Relaxed structures: Pt3ZrTeSe7

One point defect at a time was put into Pt3ZrTeSe7: Te-on-Se antisite (site 6 of 7); Pt vacancy (site 3 of 3); Zr interstitial. The perfect cell has 36 atoms. Its lattice was held, and the atoms relaxed.

Pt3ZrTeSe7 (P3m1), relaxed in rVV10:
{"group": "P3m1", "cell": {"a": 3.856, "c": 21.997}, "sites": [["Pt", "1a", 0, 0, 0.0067], ["Pt", "1a", 0, 0, 0.2383], ["Pt", "1a", 0, 0, 0.7569], ["Se", "1b", "1/3", "2/3", 0.1795], ["Se", "1b", "1/3", "2/3", 0.4238], ["Se", "1b", "1/3", "2/3", 0.6952], ["Se", "1b", "1/3", "2/3", 0.9476], ["Se", "1c", "2/3", "1/3", 0.0661], ["Se", "1c", "2/3", "1/3", 0.2976], ["Se", "1c", "2/3", "1/3", 0.5684], ["Te", "1c", "2/3", "1/3", 0.8237], ["Zr", "1a", 0, 0, 0.4962]]}

A neutral Te-on-Se antisite (site 6 of 7) in Pt3ZrTeSe7 (P3m1), 36-atom cell, relaxed in r2SCAN+D3(BJ):
{"group": "P31m", "cell": {"a": 6.537, "c": 22.188}, "sites": [["Pt", "3c", 0, 0.3328, 0.241], ["Pt", "3c", 0, 0.3333, 0.9919], ["Pt", "3c", 0, 0.3333, 0.7634], ["Se", "1a", 0, 0, 0.7058], ["Se", "1a", 0, 0, 0.9344], ["Se", "2b", "1/3", "2/3", 0.4359], ["Se", "2b", "1/3", "2/3", 0.7058], ["Se", "2b", "1/3", "2/3", 0.9345], ["Se", "3c", 0, 0.6644, 0.301], ["Se", "3c", 0, 0.6666, 0.0492], ["Se", "3c", 0, 0.6667, 0.8203], ["Se", "3c", 0, 0.6704, 0.578], ["Te", "1a", 0, 0, 0.1752], ["Te", "1a", 0, 0, 0.4233], ["Te", "2b", "1/3", "2/3", 0.1764], ["Zr", "3c", 0, 0.3385, 0.5074]]}

A neutral Te-on-Se antisite (site 6 of 7) in Pt3ZrTeSe7 (P3m1), 36-atom cell, relaxed in rVV10:
{"group": "P31m", "cell": {"a": 6.679, "c": 21.997}, "sites": [["Pt", "3c", 0, 0.3326, 0.2412], ["Pt", "3c", 0, 0.3333, 0.993], ["Pt", "3c", 0, 0.3333, 0.7627], ["Se", "1a", 0, 0, 0.7035], ["Se", "1a", 0, 0, 0.9335], ["Se", "2b", "1/3", "2/3", 0.4339], ["Se", "2b", "1/3", "2/3", 0.7035], ["Se", "2b", "1/3", "2/3", 0.9338], ["Se", "3c", 0, 0.6645, 0.3028], ["Se", "3c", 0, 0.6667, 0.8214], ["Se", "3c", 0, 0.6667, 0.052], ["Se", "3c", 0, 0.6711, 0.5786], ["Te", "1a", 0, 0, 0.1734], ["Te", "1a", 0, 0, 0.4217], ["Te", "2b", "1/3", "2/3", 0.1748], ["Zr", "3c", 0, 0.3399, 0.5069]]}

A neutral Pt vacancy (site 3 of 3) in Pt3ZrTeSe7 (P3m1), 36-atom cell, relaxed in r2SCAN+D3(BJ):
35
Lattice="5.6616 3.2687 0 5.6616 -3.2687 0 0 0 -22.1885" pbc="T T T"
Pt 3.613 -0.082 -22.042
Pt 7.387 -0.082 -22.042
Pt 11.151 -0.088 -22.044
Se 5.501 -1.182 -20.789
Se 9.259 -1.181 -20.75
Se 7.379 2.103 -20.789
Se 7.457 -2.222 -18.194
Se 5.57 1.047 -18.196
Se 9.344 1.047 -18.196
Pt 3.686 -0.041 -16.931
Pt 7.46 -0.04 -16.931
Pt 11.234 -0.041 -16.929
Se 5.577 -1.129 -15.653
Se 7.463 2.141 -15.653
Se 9.348 -1.13 -15.649
Se 3.883 -2.106 -12.732
Se 7.643 -2.116 -12.735
Se 5.771 1.161 -12.732
Zr 3.888 0.079 -11.164
Zr 7.666 0.073 -11.164
Zr 5.774 -3.194 -11.138
Se 2.003 -1.017 -9.573
Se 5.775 -1.012 -9.573
Se 9.54 -1.02 -9.601
Se 7.947 -1.938 -6.847
Se 4.182 -2.148 -6.354
Se 5.882 1.444 -6.354
Pt 7.696 -0.024 -5.308
Pt 3.817 0.156 -5.309
Te 5.658 -1.38 -4.273
Te 1.623 -0.931 -4.274
Te 9.342 -1.132 -3.591
Se 7.38 -2.266 -1.147
Se 5.504 0.992 -1.142
Se 9.263 1.018 -1.142

A neutral Zr interstitial in Pt3ZrTeSe7 (P3m1), 36-atom cell, relaxed in r2SCAN+D3(BJ):
{"group": "P31m", "cell": {"a": 6.537, "c": 22.188}, "sites": [["Pt", "1a", 0, 0, 0.2319], ["Pt", "1a", 0, 0, 0.7657], ["Pt", "1a", 0, 0, 0.9909], ["Pt", "2b", "1/3", "2/3", 0.234], ["Pt", "2b", "1/3", "2/3", 0.7657], ["Pt", "2b", "1/3", "2/3", 0.9914], ["Se", "3c", 0, 0.3326, 0.0488], ["Se", "3c", 0, 0.3334, 0.8226], ["Se", "3c", 0, 0.3348, 0.5823], ["Se", "3c", 0, 0.3377, 0.2983], ["Se", "3c", 0, 0.663, 0.4375], ["Se", "3c", 0, 0.6659, 0.9338], ["Se", "3c", 0, 0.6667, 0.7083], ["Te", "3c", 0, 0.664, 0.1672], ["Zr", "1a", 0, 0, 0.3639], ["Zr", "1a", 0, 0, 0.5134], ["Zr", "2b", "1/3", "2/3", 0.512]]}

A neutral Zr interstitial in Pt3ZrTeSe7 (P3m1), 36-atom cell, relaxed in rVV10:
{"group": "P31m", "cell": {"a": 6.679, "c": 21.997}, "sites": [["Pt", "1a", 0, 0, 0.2319], ["Pt", "1a", 0, 0, 0.7649], ["Pt", "1a", 0, 0, 0.9905], ["Pt", "2b", "1/3", "2/3", 0.2337], ["Pt", "2b", "1/3", "2/3", 0.7649], ["Pt", "2b", "1/3", "2/3", 0.9908], ["Se", "3c", 0, 0.3329, 0.05], ["Se", "3c", 0, 0.3334, 0.8234], ["Se", "3c", 0, 0.3349, 0.5845], ["Se", "3c", 0, 0.3415, 0.3003], ["Se", "3c", 0, 0.6615, 0.4378], ["Se", "3c", 0, 0.6661, 0.9316], ["Se", "3c", 0, 0.6667, 0.706], ["Te", "3c", 0, 0.6644, 0.1652], ["Zr", "1a", 0, 0, 0.3643], ["Zr", "1a", 0, 0, 0.5147], ["Zr", "2b", "1/3", "2/3", 0.5132]]}
